Relaxed structures: SiO2

In SiO2, one Si atom in 8 (site 1 of 2) was replaced by Li or Zn. All runs used one cell of 24 atoms, in which the atoms and the lattice relaxed.

SiO2 (C2/c), relaxed in optPBE-vdW (VASP):
{"group": "C2/c", "cell": {"a": 7.216, "b": 12.508, "c": 7.2, "beta": 119.59}, "sites": [["O", "4d", 0.25, 0.25, 0.5], ["O", "4e", 0, 0.3655, 0.75], ["O", "8f", 0.0762, 0.1262, 0.0613], ["O", "8f", 0.2089, 0.4616, 0.4778], ["O", "8f", 0.2336, 0.3532, 0.1718], ["Si", "8f", 0.1822, 0.1415, 0.5724], ["Si", "8f", 0.216, 0.408, 0.959]]}

Li substituting for Si (site 1 of 2) in SiO2 (C2/c), 1 in 8, spin-polarized, relaxed in r2SCAN (VASP):
24
Lattice="4.0322 0.4285 -6.3986 -7.6354 -0.3407 0.3144 -3.5219 6.1912 -0.1038" pbc="T T T"
O 1.064 4.796 -6.17
Si -5.127 5.194 -5.958
O -1.786 0.622 -5.939
Li -2.531 2.343 -5.788
O 0.991 1.846 -5.24
O -4.23 4.721 -4.719
O -3.045 1.571 -4.176
Si 0.926 1.864 -3.627
O -1.867 4.713 -3.626
Si -3.403 5.179 -3.429
O 0.05 0.595 -3.113
O -7.137 5.499 -2.949
Si -3.682 0.937 -2.829
O -7.399 2.876 -2.813
O -5.229 1.401 -2.679
Si -8.1 4.276 -2.507
O -4.057 4.451 -2.151
O -2.906 1.454 -1.489
O -8.392 4.388 -0.923
Si -4.36 4.468 -0.576
O -5.367 3.234 -0.151
Si -2.11 1.122 -0.123
O -5.247 5.732 -0.146
O -8.393 1.683 0.223

Li substituting for Si (site 1 of 2) in SiO2 (C2/c), 1 in 8, spin-polarized, relaxed in PBEsol (Quantum ESPRESSO):
24
Lattice="4.0421 0.4514 -6.4129 -7.6507 -0.355 0.3176 -3.5198 6.2386 -0.1163" pbc="T T T"
O 1.074 4.837 -6.207
O -4.335 2.087 -6.143
Si -5.148 5.258 -5.971
O -1.845 0.637 -5.885
Li -2.477 2.426 -5.841
O 0.961 1.9 -5.286
O -4.235 4.765 -4.737
O -3.008 1.579 -4.186
Si 0.927 1.898 -3.663
O -1.878 4.737 -3.629
Si -3.411 5.24 -3.436
O 0.061 0.622 -3.136
O -7.15 5.521 -2.996
Si -3.686 0.909 -2.838
O -7.411 2.892 -2.809
O -5.219 1.425 -2.741
Si -8.119 4.302 -2.513
O -4.094 4.532 -2.162
O -2.879 1.436 -1.52
O -8.385 4.45 -0.921
Si -4.402 4.455 -0.57
O -5.373 3.249 -0.165
Si -2.101 1.122 -0.123
O -5.21 5.791 -0.108

Li substituting for Si (site 1 of 2) in SiO2 (C2/c), 1 in 8, spin-polarized, relaxed in optPBE-vdW (VASP):
24
Lattice="4.019 0.4111 -6.4611 -7.6465 -0.3238 0.295 -3.5447 6.2736 -0.1041" pbc="T T T"
O 1.039 4.825 -6.275
O -1.815 0.613 -6.021
Si -5.158 5.259 -6.047
Li -2.513 2.382 -5.883
O 0.95 1.869 -5.311
O -4.275 4.782 -4.776
O -2.986 1.63 -4.186
Si 0.897 1.884 -3.681
O -1.918 4.762 -3.619
Si -3.467 5.248 -3.454
O 0.018 0.605 -3.151
O 0.214 3.251 -3.171
O -7.17 5.577 -3.038
Si -3.692 0.941 -2.861
O -5.242 1.436 -2.769
Si -8.132 4.34 -2.553
O -4.163 4.529 -2.18
O -2.919 1.455 -1.51
O -8.356 4.466 -0.942
Si -4.431 4.488 -0.572
Si -2.111 1.138 -0.126
O -5.4 3.275 -0.131
O -5.237 5.832 -0.109
O -8.385 1.703 0.208

Zn substituting for Si (site 1 of 2) in SiO2 (C2/c), 1 in 8, spin-polarized, relaxed in r2SCAN (VASP):
24
Lattice="3.8364 0.1979 -6.3911 -7.4319 -0.1914 0.2063 -3.5512 6.2929 -0.0007" pbc="T T T"
O -1.455 6.122 -6.321
O 0.748 4.747 -6.065
Si -5.189 5.152 -6.012
Zn -2.393 2.011 -5.813
O 0.811 1.861 -5.302
O -4.374 4.864 -4.655
O -2.545 1.427 -4.033
Si 0.872 1.87 -3.684
O -2.087 4.556 -3.417
Si -3.556 5.234 -3.319
O 0.137 0.543 -3.13
O -5.014 1.661 -3.018
Si -3.573 0.963 -2.869
O -7.283 2.997 -2.937
O -7.251 5.644 -2.834
Si -8.08 4.303 -2.476
O -4.32 4.653 -2.03
O -2.893 1.497 -1.5
O -8.277 4.216 -0.864
Si -4.53 4.565 -0.427
O -5.509 0.205 -0.104
Si -2.1 1.187 -0.138
O -8.097 1.779 0.043
O -5.436 3.34 -0.02

Zn substituting for Si (site 1 of 2) in SiO2 (C2/c), 1 in 8, spin-polarized, relaxed in PBEsol (Quantum ESPRESSO):
24
Lattice="3.7973 0.1629 -6.3957 -7.4447 -0.1645 0.1531 -3.5808 6.3146 -0.0051" pbc="T T T"
O 0.693 4.809 -6.098
Si -5.21 5.153 -6.053
Zn -2.511 1.967 -5.856
O 1.012 1.932 -5.283
O -4.429 4.702 -4.702
O -2.814 1.655 -4.034
Si 0.806 1.845 -3.677
O -2.107 4.675 -3.449
Si -3.635 5.222 -3.387
O -0.081 0.534 -3.304
O 0.069 3.193 -3.2
O -7.221 5.681 -2.909
Si -3.669 0.996 -2.834
O -5.194 1.546 -2.801
Si -8.116 4.366 -2.556
O -4.358 4.623 -2.068
O -2.948 1.518 -1.472
O -8.291 4.268 -0.936
Si -4.55 4.581 -0.455
O -8.017 1.695 -0.266
Si -2.023 1.179 -0.183
O -5.345 0.253 0.025
O -5.374 3.306 0.022
O -5.398 5.895 0.021

Zn substituting for Si (site 1 of 2) in SiO2 (C2/c), 1 in 8, spin-polarized, relaxed in optPBE-vdW (VASP):
24
Lattice="3.8704 0.1995 -6.4699 -7.5042 -0.1884 0.2051 -3.5901 6.3571 -0.0047" pbc="T T T"
O -1.465 6.15 -6.382
O 0.803 4.791 -6.236
Si -5.187 5.219 -6.117
Zn -2.49 2.043 -5.878
O 0.883 1.87 -5.345
O -4.409 4.861 -4.732
O -2.651 1.567 -4.034
Si 0.852 1.876 -3.714
O -2.132 4.623 -3.415
Si -3.627 5.28 -3.368
O 0.057 0.548 -3.19
O 0.117 3.224 -3.219
O -7.315 5.709 -2.98
Si -3.642 0.986 -2.883
O -5.126 1.653 -2.943
Si -8.151 4.374 -2.54
O -4.433 4.687 -2.085
O -2.964 1.453 -1.474
O -8.245 4.336 -0.901
Si -4.556 4.608 -0.456
Si -2.084 1.178 -0.134
O -8.179 1.794 -0.052
O -5.512 0.234 -0.049
O -5.412 3.348 0.027
